Relaxed structures: GaNi2Al

One point defect at a time was put into GaNi2Al: Ga vacancy; Al-on-Ni antisite. The perfect cell has 32 atoms. Its lattice was held, and the atoms relaxed.

A neutral Ga vacancy in GaNi2Al (Fm-3m), 32-atom cell, relaxed in PBE (Quantum ESPRESSO):
{"group": "Fm-3m", "cell": {"a": 11.621}, "sites": [["Al", "8c", 0.25, 0.25, 0.25], ["Al", "24e", 0, 0, 0.2534], ["Ga", "4a", 0, 0, 0], ["Ga", "24d", 0, 0.25, 0.25], ["Ni", "32f", 0.1241, 0.1241, 0.3759], ["Ni", "32f", 0.1251, 0.1251, 0.1251]]}

A neutral Al-on-Ni antisite in GaNi2Al (Fm-3m), 32-atom cell, relaxed in PBE (Quantum ESPRESSO):
{"group": "F-43m", "cell": {"a": 11.621}, "sites": [["Al", "4a", 0, 0, 0], ["Al", "16e", 0.1238, 0.1238, 0.6238], ["Al", "16e", 0.1307, 0.1307, 0.1307], ["Ga", "16e", 0.1236, 0.1236, 0.3764], ["Ga", "16e", 0.1297, 0.1297, 0.8703], ["Ni", "4b", 0, 0, 0.5], ["Ni", "4c", 0.25, 0.25, 0.25], ["Ni", "4d", 0.25, 0.25, 0.75], ["Ni", "24f", 0, 0, 0.2434], ["Ni", "24g", 0.0002, 0.25, 0.75]]}
